Relaxed structures: MoAg

In MoAg, every Ag atom was replaced by Al, Cu or Rh. Each began in the structure of MoAg, and the atoms and the lattice relaxed within its symmetry.

MoRh (P4/mmm), relaxed in PBEsol:
{"group": "P4/mmm", "cell": {"a": 2.712, "c": 3.876}, "sites": [["Mo", "1a", 0, 0, 0], ["Rh", "1d", 0.5, 0.5, 0.5]]}

MoRh (Cmmm), held on the lattice of MoAg, relaxed in PBEsol:
{"group": "Cmmm", "cell": {"a": 3.41, "b": 4.011, "c": 4.606}, "sites": [["Mo", "2a", 0, 0, 0], ["Rh", "2c", 0, 0.5, 0.5]]}
